Tetragonal MnAlSi from first principles

The starting structure is a calculated one from the Alexandria database (agm003160584).

How was it computed?
PBEsol: plane-wave DFT (VASP), gave the structure
HSE06: hybrid DFT (our DFT code), at the PBEsol geometry
HSE06+SOC: hybrid DFT (VASP), at the PBEsol geometry
PET-OMat-S: machine-learned potential, relaxed for itself

Computing times, on virtual CPUs of a shared AMD EPYC server
Method | k-points | One run
PBEsol (VASP) | 10×10×10 | not given
r2SCAN (our DFT code) | 10×10×10 | 12 s on 1 CPU
HSE06 (our DFT code) | 5×5×5 | 17 s on 1 CPU
HSE06+SOC (VASP) | 6×6×6 | not given
HSE06 (VASP) | 5×5×5 | not given
PET-OMat-S | n/a | under 1 s on 1 CPU
PBEsol+DMFT (w2dynamics) | 12×12×12 | not given
One run is the wall time to compute the 3-atom cell from scratch, at fixed geometry with those k-points, plus any analysis of its bands, orbitals and charges, which differs between methods. Semilocal runs correct the energies, forces and stresses of HSE06 (our DFT code) and HSE06 (VASP) for a coarse k-mesh, and a single run's time leaves them out. DMFT's k-points and times are for primitive cells, which can have fewer atoms, and one run covers its bands and all the iterations of its loop.

The properties listed below are for a state with no moment on Mn. The formation energy's elemental references include antiferromagnetic fcc Mn. The HSE06 k-mesh is coarse, which can put its gap about 0.1 eV off.

What does the calculation predict?
Property | Method and value
Band gap (eV) | PBEsol gives 0.46, HSE06 gives 2.05, HSE06+SOC gives 2.06
Formation energy (eV/atom) | PBEsol gives −0.481, PET-OMat-S gives −0.420
Volume per atom (Å³) | PBEsol gives 11.90, PET-OMat-S gives 12.17
Bulk modulus (GPa) | PBEsol gives 182, PET-OMat-S gives 179
Harmonic-mean electron mass (m_e) | HSE06 gives 0.936
Shear modulus (GPa) | PBEsol gives 145, PET-OMat-S gives 130
Debye temperature from elasticity (K) | PBEsol gives 764, PET-OMat-S gives 730
Highest TO phonon at Γ (cm⁻¹) | PBEsol gives 501, PET-OMat-S gives 493

In PBEsol the gap is indirect; the valence edge is mainly Mn d; the conduction edge is mainly Mn d. Dynamical mean-field theory (PBEsol+DMFT in w2dynamics; U = 6 eV and J = 0.76 eV on Mn d) describes the paramagnet at 600 K. Such results depend on U and J, and a gap is typically 0.6 eV off. The paramagnet is an insulator, whose states are 86% Mn d just below the gap and 85% just above. It has a gap of about 0.4 eV and no large unscreened d moment.

What is known of its stability?
At 0 K, PBEsol finds no imaginary vibration at the zone centre.

Where are the atoms?
The crystal is tetragonal, I4mm (No. 107), with a = 3.000 Å, c = 7.936 Å. Its sites are Al 2a (0, 0, 0.673); Si 2a (0, 0, 0.359); Mn 2a (0, 0, 0.000).